Relaxed structures: CdGeAs2

In CdGeAs2, one As atom in 16 was replaced by N, P or Sb. All runs used one cell of 32 atoms, in which the atoms and the lattice relaxed.

CdGeAs2 (I-42d), relaxed in r2SCAN+D3(BJ)-ATM:
{"group": "I-42d", "cell": {"a": 5.964, "c": 11.218}, "sites": [["As", "8d", 0.2213, 0.75, 0.625], ["Cd", "4a", 0, 0, 0], ["Ge", "4b", 0, 0, 0.5]]}

CdGeAs2 (I-42d), relaxed in PBE0:
{"group": "I-42d", "cell": {"a": 5.977, "c": 11.309}, "sites": [["As", "8d", 0.2207, 0.75, 0.625], ["Cd", "4a", 0, 0, 0], ["Ge", "4b", 0, 0, 0.5]]}

N substituting for As in CdGeAs2 (I-42d), 1 in 16, relaxed in r2SCAN:
32
Lattice="5.9102 -5.9662 0.0395 -5.9102 -5.9662 -0.0395 -0.0753 -5.9662 -11.013" pbc="T T T"
Ge -3.007 -14.825 -10.935
Cd -0.152 -11.934 -10.833
As 4.242 -10.416 -9.551
As 1.526 -13.487 -9.514
As -1.898 -10.434 -9.538
As 1.483 -7.393 -9.546
Ge 2.922 -11.953 -8.221
Cd -0.146 -8.972 -8.234
Ge -3.275 -11.819 -8.061
Cd 0.137 -15.203 -8.023
As -1.539 -13.201 -6.976
N -4.48 -10.85 -6.913
As 1.431 -10.594 -6.873
As -1.511 -7.234 -6.81
Cd -3.186 -9.236 -5.763
Ge 0.226 -5.853 -5.725
Ge -0.061 -11.953 -5.525
Cd 3.007 -8.972 -5.512
As -4.575 -7.52 -4.272
As -1.38 -10.416 -4.195
As 1.378 -7.393 -4.201
As -1.151 -4.468 -4.248
Cd -2.897 -5.968 -2.953
Ge -0.042 -8.859 -2.851
Cd 2.912 -5.903 -2.662
Ge 0.029 -2.974 -2.736
As 1.491 -10.238 -1.526
As -1.487 -7.554 -1.387
As 4.423 -7.607 -1.347
As 1.445 -4.272 -1.207
Cd 0.024 -11.869 -0.071
Ge 2.907 -8.94 0.002

N substituting for As in CdGeAs2 (I-42d), 1 in 16, relaxed in PBEsol:
32
Lattice="5.876 -5.9343 0.0373 -5.876 -5.9343 -0.0373 -0.0708 -5.9343 -11.0067" pbc="T T T"
Ge -2.987 -14.742 -10.924
Cd -0.149 -11.87 -10.825
As 1.492 -13.422 -9.506
As -1.869 -10.378 -9.536
As 4.237 -10.357 -9.54
As 1.449 -7.356 -9.541
Ge 2.9 -11.892 -8.22
Cd -0.154 -8.922 -8.219
Ge -3.251 -11.76 -8.061
Cd 0.152 -15.138 -8.005
As -1.51 -13.151 -6.987
N -4.451 -10.779 -6.907
As 1.425 -10.515 -6.87
As -1.517 -7.217 -6.79
Cd -3.179 -9.204 -5.772
Ge 0.224 -5.826 -5.716
Ge -0.051 -11.892 -5.52
Cd 3.004 -8.922 -5.521
As -4.518 -7.488 -4.272
As -1.387 -10.357 -4.2
As 1.401 -7.356 -4.199
As -1.158 -4.444 -4.242
Cd -2.878 -5.935 -2.952
Ge -0.04 -8.808 -2.853
Cd 2.896 -5.857 -2.664
Ge 0.031 -2.95 -2.73
As 1.487 -10.201 -1.533
As -1.478 -7.495 -1.385
As 4.398 -7.536 -1.348
As 1.433 -4.267 -1.2
Cd 0.024 -11.791 -0.069
Ge 2.889 -8.885 -0.003

N substituting for As in CdGeAs2 (I-42d), 1 in 16, relaxed in r2SCAN+D3(BJ)-ATM:
32
Lattice="5.8875 -5.9436 0.0395 -5.8875 -5.9436 -0.0395 -0.0754 -5.9436 -10.9564" pbc="T T T"
Ge -2.994 -14.767 -10.877
Cd -0.151 -11.89 -10.772
As 1.518 -13.438 -9.462
As -1.893 -10.394 -9.49
As 4.228 -10.374 -9.5
As 1.473 -7.366 -9.498
Ge 2.911 -11.909 -8.179
Cd -0.149 -8.938 -8.19
Cd 0.136 -15.147 -7.973
Ge -3.262 -11.777 -8.022
As -1.53 -13.152 -6.946
N -4.463 -10.81 -6.877
As 1.425 -10.552 -6.838
As -1.508 -7.208 -6.769
Cd -3.174 -9.203 -5.742
Ge 0.224 -5.833 -5.693
Ge -0.061 -11.909 -5.496
Cd 2.998 -8.938 -5.485
As -4.556 -7.495 -4.253
As -1.379 -10.374 -4.175
As 1.376 -7.366 -4.178
As -1.145 -4.45 -4.225
Cd -2.887 -5.946 -2.943
Ge -0.044 -8.824 -2.838
Ge 0.031 -2.962 -2.719
Cd 2.9 -5.877 -2.646
As 1.485 -10.2 -1.524
As -1.481 -7.522 -1.379
As 4.406 -7.575 -1.34
As 1.439 -4.256 -1.196
Cd 0.025 -11.821 -0.073
Ge 2.894 -8.906 0

N substituting for As in CdGeAs2 (I-42d), 1 in 16, relaxed in HSE06:
32
Lattice="5.9048 -5.9594 0.0419 -5.9048 -5.9594 -0.0419 -0.0794 -5.9594 -11.0568" pbc="T T T"
Ge -3.01 -14.808 -10.983
Cd -0.159 -11.922 -10.875
As 1.525 -13.471 -9.552
As -1.901 -10.42 -9.573
As 4.23 -10.405 -9.593
As 1.482 -7.381 -9.584
Ge 2.916 -11.94 -8.253
Cd -0.146 -8.958 -8.268
Cd 0.132 -15.188 -8.067
Ge -3.275 -11.803 -8.09
As -1.54 -13.183 -7.002
N -4.478 -10.84 -6.942
As 1.427 -10.584 -6.9
As -1.511 -7.224 -6.84
Cd -3.183 -9.229 -5.775
Ge 0.224 -5.844 -5.752
Ge -0.063 -11.94 -5.547
Cd 2.999 -8.958 -5.532
As -4.576 -7.512 -4.29
As -1.15 -4.46 -4.269
As -1.377 -10.405 -4.207
As 1.371 -7.381 -4.216
Cd -2.893 -5.962 -2.967
Ge -0.042 -8.849 -2.859
Cd 2.909 -5.899 -2.671
Ge 0.028 -2.973 -2.748
As 1.49 -10.225 -1.53
As 4.419 -7.602 -1.351
As -1.486 -7.546 -1.393
As 1.442 -4.266 -1.214
Cd 0.023 -11.859 -0.072
Ge 2.905 -8.932 0.005

N substituting for As in CdGeAs2 (I-42d), 1 in 16, relaxed in PBE0:
32
Lattice="5.8981 -5.9521 0.0414 -5.8981 -5.9521 -0.0414 -0.0783 -5.9521 -11.0506" pbc="T T T"
Ge -3.005 -14.79 -10.976
Cd -0.158 -11.908 -10.869
As -1.898 -10.406 -9.568
As 4.227 -10.392 -9.588
As 1.483 -7.371 -9.579
As 1.524 -13.455 -9.548
Cd -0.143 -8.947 -8.265
Ge 2.913 -11.925 -8.25
Cd 0.132 -15.168 -8.063
Ge -3.269 -11.789 -8.086
As -1.538 -13.168 -6.997
N -4.473 -10.828 -6.938
As 1.426 -10.571 -6.896
As -1.509 -7.216 -6.837
Cd -3.179 -9.216 -5.771
Ge 0.222 -5.837 -5.748
Ge -0.062 -11.925 -5.543
Cd 2.994 -8.947 -5.528
As -4.571 -7.503 -4.286
As -1.149 -4.454 -4.266
As -1.376 -10.392 -4.205
As 1.368 -7.371 -4.213
Cd -2.889 -5.955 -2.965
Ge -0.042 -8.838 -2.858
Cd 2.906 -5.892 -2.669
Ge 0.028 -2.97 -2.746
As 1.489 -10.213 -1.529
As 4.414 -7.594 -1.35
As -1.484 -7.538 -1.392
As 1.441 -4.261 -1.213
Cd 0.024 -11.844 -0.073
Ge 2.902 -8.922 0.004

P substituting for As in CdGeAs2 (I-42d), 1 in 16, relaxed in r2SCAN:
32
Lattice="5.9682 -5.9786 0.0065 -5.9682 -5.9786 -0.0065 -0.0124 -5.9786 -11.2419" pbc="T T T"
Ge -2.991 -14.93 -11.228
Cd -0.027 -11.955 -11.212
As 1.64 -13.462 -9.817
As -1.707 -10.458 -9.82
As 4.303 -10.451 -9.817
As 1.635 -7.459 -9.826
Cd 0.04 -15.004 -8.369
Ge 2.978 -11.96 -8.43
Ge -3.031 -11.944 -8.402
Cd -0.019 -8.973 -8.429
As -1.498 -13.278 -7.035
P -4.484 -10.689 -7.031
As 1.484 -10.635 -7.025
As -1.502 -7.299 -7.02
Cd -3.04 -9.025 -5.687
Ge 0.031 -5.965 -5.654
Ge -0.01 -11.96 -5.619
Cd 2.988 -8.973 -5.621
As -1.334 -10.451 -4.232
As -4.639 -7.483 -4.239
As 1.334 -7.459 -4.223
As -1.293 -4.479 -4.235
Ge -0.009 -8.951 -2.828
Cd -2.973 -5.977 -2.844
Cd 2.983 -5.962 -2.795
Ge 0.009 -2.984 -2.807
As 1.493 -10.284 -1.433
As -1.494 -7.631 -1.407
As 4.475 -7.642 -1.4
As 1.488 -4.305 -1.374
Cd -0.002 -11.94 -0.012
Ge 2.972 -8.963 -0.001

P substituting for As in CdGeAs2 (I-42d), 1 in 16, relaxed in PBEsol:
32
Lattice="5.9357 -5.947 0.0066 -5.9357 -5.947 -0.0066 -0.0125 -5.947 -11.2403" pbc="T T T"
Ge -2.975 -14.85 -11.225
Cd -0.028 -11.89 -11.21
As 1.607 -13.391 -9.815
As -1.679 -10.401 -9.819
As 4.299 -10.394 -9.813
As 1.603 -7.419 -9.825
Cd 0.045 -14.929 -8.364
Ge -3.014 -11.882 -8.401
Ge 2.961 -11.897 -8.429
Cd -0.02 -8.925 -8.426
As -1.487 -13.229 -7.036
P -4.46 -10.617 -7.03
As 1.476 -10.559 -7.024
As -1.497 -7.282 -7.018
Cd -3.029 -8.982 -5.69
Ge 0.03 -5.935 -5.652
Ge -0.009 -11.897 -5.618
Cd 2.972 -8.925 -5.621
As -1.347 -10.394 -4.234
As -4.591 -7.444 -4.239
As 1.349 -7.419 -4.222
As -1.304 -4.454 -4.235
Ge -0.009 -8.903 -2.828
Cd -2.955 -5.943 -2.843
Cd 2.968 -5.927 -2.795
Ge 0.01 -2.967 -2.806
As 1.485 -10.249 -1.434
As -1.485 -7.571 -1.407
As 4.45 -7.58 -1.4
As 1.48 -4.302 -1.373
Cd -0.003 -11.874 -0.012
Ge 2.955 -8.914 -0.001

P substituting for As in CdGeAs2 (I-42d), 1 in 16, relaxed in r2SCAN+D3(BJ)-ATM:
32
Lattice="5.9448 -5.9554 0.0064 -5.9448 -5.9554 -0.0064 -0.0122 -5.9554 -11.1887" pbc="T T T"
Ge -2.979 -14.872 -11.175
Cd -0.027 -11.909 -11.158
As 1.632 -13.41 -9.77
As -1.699 -10.417 -9.774
As 4.288 -10.41 -9.77
As 1.627 -7.43 -9.779
Ge -3.019 -11.898 -8.363
Ge 2.967 -11.913 -8.39
Cd -0.019 -8.938 -8.388
Cd 0.041 -14.946 -8.328
As -1.491 -13.228 -7.003
P -4.466 -10.648 -6.998
As 1.479 -10.592 -6.991
As -1.496 -7.272 -6.986
Cd -3.029 -8.991 -5.661
Ge -0.01 -11.913 -5.592
Cd 2.976 -8.938 -5.594
Ge 0.031 -5.943 -5.626
As -1.33 -10.41 -4.213
As -4.62 -7.454 -4.219
As 1.33 -7.43 -4.203
As -1.288 -4.462 -4.215
Ge -0.009 -8.916 -2.815
Cd -2.961 -5.953 -2.831
Cd 2.971 -5.938 -2.782
Ge 0.009 -2.973 -2.793
As 1.487 -10.245 -1.427
As -1.488 -7.6 -1.4
As 4.457 -7.611 -1.394
As 1.482 -4.29 -1.367
Cd -0.002 -11.893 -0.012
Ge 2.96 -8.928 -0.001

P substituting for As in CdGeAs2 (I-42d), 1 in 16, relaxed in HSE06:
32
Lattice="5.9653 -5.9754 0.0067 -5.9653 -5.9754 -0.0067 -0.0127 -5.9754 -11.2851" pbc="T T T"
Ge -2.99 -14.922 -11.271
Cd -0.027 -11.95 -11.256
As 1.641 -13.454 -9.855
As -1.707 -10.453 -9.858
As 4.298 -10.446 -9.856
As 1.637 -7.455 -9.863
Ge 2.977 -11.953 -8.462
Cd -0.019 -8.968 -8.462
Cd 0.038 -14.994 -8.404
Ge -3.03 -11.937 -8.433
As -1.498 -13.268 -7.062
P -4.482 -10.683 -7.058
As 1.483 -10.631 -7.052
As -1.501 -7.293 -7.048
Cd -3.037 -9.019 -5.706
Ge 0.031 -5.961 -5.677
Ge -0.01 -11.953 -5.641
Cd 2.986 -8.968 -5.641
As -4.64 -7.479 -4.255
As -1.291 -4.478 -4.252
As -1.332 -10.446 -4.247
As 1.33 -7.455 -4.24
Cd -2.972 -5.974 -2.854
Ge -0.009 -8.947 -2.838
Cd 2.981 -5.96 -2.806
Ge 0.008 -2.984 -2.818
As 1.492 -10.277 -1.437
As -1.493 -7.63 -1.412
As 4.472 -7.64 -1.406
As 1.487 -4.301 -1.381
Cd -0.001 -11.935 -0.012
Ge 2.972 -8.959 0

P substituting for As in CdGeAs2 (I-42d), 1 in 16, relaxed in PBE0:
32
Lattice="5.958 -5.968 0.0067 -5.958 -5.968 -0.0067 -0.0126 -5.968 -11.2776" pbc="T T T"
Ge -2.986 -14.904 -11.264
Cd -0.026 -11.935 -11.248
As -1.705 -10.44 -9.852
As 1.635 -7.446 -9.856
As 1.64 -13.438 -9.848
As 4.293 -10.433 -9.849
Ge 2.973 -11.938 -8.457
Cd -0.019 -8.956 -8.456
Cd 0.038 -14.976 -8.398
Ge -3.026 -11.922 -8.427
As -1.496 -13.252 -7.057
P -4.476 -10.67 -7.054
As 1.482 -10.618 -7.047
As -1.499 -7.284 -7.043
Cd -3.033 -9.008 -5.702
Ge 0.031 -5.954 -5.673
Ge -0.01 -11.938 -5.637
Cd 2.982 -8.956 -5.638
As -4.634 -7.47 -4.252
As -1.33 -10.433 -4.244
As 1.328 -7.446 -4.237
As -1.289 -4.472 -4.249
Cd -2.968 -5.967 -2.852
Ge -0.009 -8.936 -2.837
Cd 2.977 -5.953 -2.804
Ge 0.008 -2.98 -2.816
As 1.49 -10.264 -1.436
As -1.491 -7.62 -1.411
As 4.467 -7.631 -1.405
As 1.485 -4.296 -1.38
Cd -0.001 -11.921 -0.012
Ge 2.968 -8.948 0

Sb substituting for As in CdGeAs2 (I-42d), 1 in 16, relaxed in r2SCAN:
32
Lattice="6.0222 -6.0083 -0.0115 -6.0222 -6.0083 0.0115 0.0219 -6.0083 -11.3307" pbc="T T T"
Ge -2.971 -9.016 -11.318
Cd 0.02 -6.036 -11.306
As 1.722 -13.49 -9.957
As -1.603 -10.52 -9.947
As 4.347 -10.527 -9.945
As 1.729 -7.539 -9.939
Cd -0.049 -14.925 -8.616
Ge -2.919 -12.053 -8.562
Ge 3.023 -12.009 -8.5
Cd 0.029 -9.002 -8.496
As -1.482 -13.354 -7.077
As 1.519 -10.686 -7.085
Sb -4.503 -10.614 -7.073
As -1.502 -7.346 -7.081
Ge 0.016 -12.009 -5.67
Cd 3.01 -9.002 -5.673
Ge -0.064 -6.044 -5.596
Cd -2.934 -8.917 -5.542
As -1.308 -10.527 -4.224
As -4.706 -7.482 -4.2
As 1.31 -7.539 -4.231
As -1.38 -4.512 -4.211
Cd 3.018 -6.036 -2.863
Ge 0.018 -9.045 -2.8
Cd -3.027 -6.006 -2.764
Ge -0.013 -3.008 -2.84
As 1.514 -4.342 -1.477
As 1.503 -10.35 -1.362
As -1.503 -7.713 -1.413
As 4.519 -7.691 -1.425
Cd 0.021 -6.006 -0.063
Ge 2.999 -3.037 -0.038

Sb substituting for As in CdGeAs2 (I-42d), 1 in 16, relaxed in PBEsol:
32
Lattice="5.9888 -5.9752 -0.0109 -5.9888 -5.9752 0.0109 0.0207 -5.9752 -11.3229" pbc="T T T"
Ge -2.955 -8.969 -11.309
Cd 0.019 -6.006 -11.298
As 1.695 -13.414 -9.95
As -1.575 -10.463 -9.938
As 4.345 -10.469 -9.938
As 1.698 -7.498 -9.93
Cd -0.05 -14.838 -8.612
Ge -2.905 -11.986 -8.554
Ge 3.007 -11.94 -8.492
Cd 0.028 -8.951 -8.491
As -1.476 -13.3 -7.071
As 1.51 -10.606 -7.08
Sb -4.479 -10.535 -7.069
As -1.493 -7.324 -7.077
Ge 0.013 -11.94 -5.667
Cd 2.993 -8.951 -5.668
Ge -0.063 -6.011 -5.594
Cd -2.919 -8.863 -5.537
As -1.325 -10.469 -4.221
As 1.322 -7.498 -4.229
As -4.663 -7.438 -4.198
As -1.394 -4.488 -4.21
Cd 3.001 -6.006 -2.861
Ge 0.017 -8.997 -2.799
Cd -3.01 -5.974 -2.764
Ge -0.014 -2.994 -2.839
As 1.506 -4.34 -1.476
As 1.493 -10.315 -1.36
As -1.495 -7.65 -1.413
As 4.494 -7.63 -1.424
Cd 0.021 -5.974 -0.061
Ge 2.982 -3.022 -0.037

Sb substituting for As in CdGeAs2 (I-42d), 1 in 16, relaxed in r2SCAN+D3(BJ)-ATM:
32
Lattice="5.9986 -5.9841 -0.0115 -5.9986 -5.9841 0.0115 0.0219 -5.9841 -11.276" pbc="T T T"
Ge -2.958 -8.98 -11.262
Cd 0.02 -6.013 -11.25
As 1.715 -13.434 -9.91
As -1.595 -10.478 -9.899
As 4.331 -10.486 -9.897
As 1.721 -7.509 -9.89
Cd -0.049 -14.863 -8.578
Ge -2.908 -12.004 -8.52
Ge 3.011 -11.96 -8.458
Cd 0.029 -8.965 -8.455
As 1.513 -10.642 -7.05
As -1.476 -13.301 -7.042
Sb -4.485 -10.568 -7.039
As -1.496 -7.317 -7.047
Ge 0.016 -11.96 -5.642
Cd 2.998 -8.965 -5.646
Ge -0.064 -6.02 -5.57
Cd -2.923 -8.879 -5.512
As -1.304 -10.486 -4.204
As -4.687 -7.45 -4.179
As 1.305 -7.509 -4.211
As -1.377 -4.494 -4.19
Cd 3.007 -6.013 -2.85
Ge 0.019 -9.01 -2.786
Ge -0.014 -2.996 -2.827
Cd -3.015 -5.981 -2.749
As 1.508 -4.326 -1.472
As 1.496 -10.31 -1.353
As -1.497 -7.682 -1.407
As 4.502 -7.659 -1.418
Cd 0.021 -5.981 -0.065
Ge 2.986 -3.026 -0.038

Sb substituting for As in CdGeAs2 (I-42d), 1 in 16, relaxed in HSE06:
32
Lattice="6.018 -6.0043 -0.0119 -6.018 -6.0043 0.0119 0.0226 -6.0043 -11.3746" pbc="T T T"
Ge -2.968 -9.01 -11.363
Cd 0.021 -6.029 -11.351
As 1.723 -13.484 -9.993
As -1.605 -10.513 -9.985
As 4.343 -10.52 -9.982
As 1.729 -7.534 -9.976
Cd -0.047 -14.918 -8.641
Ge -2.918 -12.044 -8.595
Ge 3.021 -12.002 -8.533
Cd 0.028 -8.997 -8.528
As -1.481 -13.342 -7.105
As 1.519 -10.682 -7.112
Sb -4.499 -10.614 -7.1
As -1.5 -7.337 -7.107
Ge 0.016 -12.002 -5.691
Cd 3.009 -8.997 -5.696
Cd -2.933 -8.914 -5.571
Ge -0.062 -6.04 -5.617
As -1.305 -10.52 -4.243
As -4.703 -7.479 -4.219
As 1.308 -7.534 -4.248
As -1.375 -4.509 -4.227
Cd 3.016 -6.029 -2.874
Ge 0.017 -9.038 -2.813
Cd -3.025 -6.002 -2.778
Ge -0.012 -3.005 -2.85
As 1.513 -4.336 -1.479
As 1.501 -10.341 -1.37
As -1.502 -7.708 -1.419
As 4.516 -7.687 -1.431
Cd 0.022 -6.002 -0.059
Ge 2.998 -3.033 -0.037

Sb substituting for As in CdGeAs2 (I-42d), 1 in 16, relaxed in PBE0:
32
Lattice="6.0105 -5.997 -0.0119 -6.0105 -5.997 0.0119 0.0226 -5.997 -11.3669" pbc="T T T"
Ge -2.965 -8.998 -11.355
Cd 0.021 -6.022 -11.343
As 1.72 -13.467 -9.986
As -1.604 -10.5 -9.979
As 4.337 -10.507 -9.975
As 1.727 -7.525 -9.97
Cd -0.047 -14.901 -8.635
Ge -2.915 -12.03 -8.589
Ge 3.017 -11.987 -8.527
Cd 0.028 -8.986 -8.523
As -1.479 -13.325 -7.1
As 1.517 -10.669 -7.107
Sb -4.494 -10.602 -7.095
As -1.498 -7.328 -7.102
Ge 0.016 -11.987 -5.687
Cd 3.005 -8.986 -5.692
Cd -2.93 -8.904 -5.568
Ge -0.062 -6.033 -5.613
As -1.303 -10.507 -4.24
As -4.697 -7.47 -4.216
As 1.307 -7.525 -4.245
As -1.373 -4.503 -4.224
Cd 3.012 -6.022 -2.872
Ge 0.017 -9.027 -2.811
Cd -3.022 -5.994 -2.776
Ge -0.012 -3.001 -2.848
As 1.511 -4.331 -1.479
As 1.499 -10.328 -1.369
As -1.5 -7.699 -1.418
As 4.511 -7.677 -1.43
Cd 0.022 -5.994 -0.06
Ge 2.994 -3.03 -0.037
